Computed properties of Ta4CuAgAl6 (C2/m)

Ta4CuAgAl6 was modelled from Ti2AgAl3 (Cmmm; itself made from TiAl2 by substitution) by replacing 50% of the Ag by Cu in an ordered pattern, then replacing Ti by Ta.

The geometry is from r2SCAN (500 eV cutoff) under symmetry constraints. Values from PBEsol and the machine-learned potential MACE-MPA-0 follow a separate relaxation.

Computing times, on virtual CPUs of a shared AMD EPYC server
Method | k-points | One run
r2SCAN | 6×6×6 | 1.7 min on 1 CPU
PBEsol | 6×6×6 | 71 s on 1 CPU
r2SCAN+rVV10 | 6×6×6 | 82 s on 1 CPU
MACE-MPA-0 | n/a | under 1 s on 1 CPU
One run is the wall time to compute the 12-atom cell from scratch, at fixed geometry with those k-points, plus any analysis of its bands, orbitals and charges, which differs between methods.

The density of states is a broadened average over interpolated bands, and can be 20% or more from the value at the Fermi level itself.

The crystal is monoclinic (C2/m). Its primitive cell in POSCAR format:
Ta4CuAgAl6
1.0
-3.9247 -3.9207 0.0014
-3.9247 3.9207 -0.0014
0 -1.9582 -6.1807
Al Ta Cu Ag
6 4 1 1
Direct
0.25 0.25 0
0.75 0.75 0
0.4177 0.0868 0.3389
0.9132 0.5823 0.3389
0.5868 0.9177 0.6611
0.0823 0.4132 0.6611
0.0873 0.9127 0.6762
0.5739 0.4261 0.6764
0.4127 0.5873 0.3238
0.9261 0.0739 0.3236
0.25 0.75 0
0.75 0.25 0

Property | r2SCAN | PBEsol | MACE-MPA-0
Formation energy (eV/atom) | −0.205 | −0.181 | −0.166
Volume per atom (Å³) | 15.85 | 15.69 | 15.82
Bulk modulus (GPa) | n/a | 154 | 169
Density of states within 0.4 eV of E_F (states/eV per atom) | 0.39 | 0.43 | n/a
Shear modulus (GPa) | n/a | 80 | 70
Debye temperature from elasticity (K) | n/a | 388 | 366
Highest phonon at Γ (cm⁻¹) | 360 | 358 | 281

It has no band gap in r2SCAN, and the states at the Fermi level are mainly Ta d and Al p.

At 0 K, r2SCAN finds no imaginary vibration at the zone centre.